Relaxed structures: SrIr2In2

Films of SrIr2In2 with (100) faces were cut to different thicknesses. Each has the bulk's composition, and bare surfaces. Indices refer to the conventional cell of the ordered crystal (P4/nmm). The in-plane lattice was held at the bulk's, and all atoms relaxed.

SrIr2In2 (P4/nmm), relaxed in PBEsol:
{"group": "P4/nmm", "origin": 2, "cell": {"a": 4.496, "c": 10.925}, "sites": [["In", "2b", 0.25, 0.75, 0.5], ["In", "2c", 0.25, 0.25, 0.1277], ["Ir", "2a", 0.25, 0.75, 0], ["Ir", "2c", 0.25, 0.25, 0.3679], ["Sr", "2c", 0.25, 0.25, 0.7663]]}

The (100) surface of SrIr2In2 (P4/nmm), 4.5 Å film, relaxed in r2SCAN:
10
Lattice="4.5651 0 0 0 10.8319 0 0 0 15.2483" pbc="T T F"
In 0 6.248 5.867
Sr 2.283 3.047 6.339
In 2.283 8.834 6.536
Ir 2.283 6.2 7.151
Ir 0 10.466 7.401
Ir 2.283 0.366 7.847
Ir 0 4.632 8.098
In 0 1.998 8.712
Sr 0 7.784 8.91
In 2.283 4.583 9.381

The (100) surface of SrIr2In2 (P4/nmm), 4.5 Å film, relaxed in PBEsol:
10
Lattice="4.4963 0 0 0 10.9253 0 0 0 15.2483" pbc="T T F"
In 0 6.392 5.848
Sr 2.248 3.141 6.316
In 2.248 8.882 6.637
Ir 2.248 6.226 7.227
Ir 0 10.512 7.448
Ir 2.248 0.413 7.8
Ir 0 4.7 8.021
In 0 2.044 8.611
Sr 0 7.784 8.933
In 2.248 4.533 9.4

The (100) surface of SrIr2In2 (P4/nmm), 6.7 Å film, relaxed in r2SCAN:
15
Lattice="4.5651 0 0 0 10.8319 0 0 0 17.4966" pbc="T T F"
In 0 5.508 6.285
In 2.283 9.474 6.318
Ir 2.283 6.844 6.425
Sr 2.283 2.252 6.487
Ir 0 10.613 7.263
Ir 2.283 0.049 8.748
In 0 1.853 8.748
Ir 0 4.341 8.748
In 2.283 5.586 8.748
Sr 0 8.021 8.748
Ir 0 10.613 10.233
Sr 2.283 2.252 11.009
Ir 2.283 6.844 11.072
In 0 5.508 11.211
In 2.283 9.474 11.179

The (100) surface of SrIr2In2 (P4/nmm), 6.7 Å film, relaxed in PBEsol:
15
Lattice="4.4963 0 0 0 10.9253 0 0 0 17.4966" pbc="T T F"
In 0 5.58 6.334
In 2.248 9.559 6.313
Ir 2.248 6.945 6.444
Sr 2.248 2.193 6.497
Ir 0 10.71 7.285
Ir 2.248 0.049 8.748
In 0 1.88 8.748
Ir 0 4.361 8.748
In 2.248 5.648 8.748
Sr 0 8.091 8.748
Ir 0 10.71 10.211
Sr 2.248 2.193 11
Ir 2.248 6.945 11.053
In 0 5.58 11.163
In 2.248 9.559 11.183

The (100) surface of SrIr2In2 (P4/nmm), 9.0 Å film, relaxed in r2SCAN:
20
Lattice="4.5651 0 0 0 10.8319 0 0 0 19.7449" pbc="T T F"
In 2.283 8.959 5.903
In 0 5.122 6.34
Ir 2.283 6.382 6.358
Sr 2.283 2.431 6.778
Ir 0 10.475 6.946
Ir 2.283 10.59 8.016
Sr 0 7.962 8.489
Ir 0 3.843 8.792
In 2.283 5.334 8.771
In 0 1.158 9.181
In 2.283 9.674 10.564
In 0 5.497 10.974
Ir 2.283 6.989 10.953
Sr 2.283 2.87 11.256
Ir 0 0.241 11.729
Ir 2.283 0.356 12.799
Sr 0 8.401 12.966
Ir 0 4.45 13.387
In 2.283 5.71 13.405
In 0 1.873 13.842

The (100) surface of SrIr2In2 (P4/nmm), 9.0 Å film, relaxed in PBEsol:
20
Lattice="4.4963 0 0 0 10.9253 0 0 0 19.7449" pbc="T T F"
In 2.248 9.044 5.933
In 0 5.168 6.398
Ir 2.248 6.476 6.399
Sr 2.248 2.463 6.857
Ir 0 10.564 6.958
Ir 2.248 10.695 8.034
Sr 0 8.032 8.491
Ir 0 3.848 8.813
In 2.248 5.382 8.787
In 0 1.17 9.192
In 2.248 9.755 10.553
Ir 2.248 7.077 10.932
In 0 5.544 10.958
Sr 2.248 2.894 11.254
Ir 0 0.23 11.711
Ir 2.248 0.362 12.787
Sr 0 8.462 12.888
Ir 0 4.449 13.346
In 2.248 5.757 13.346
In 0 1.881 13.812
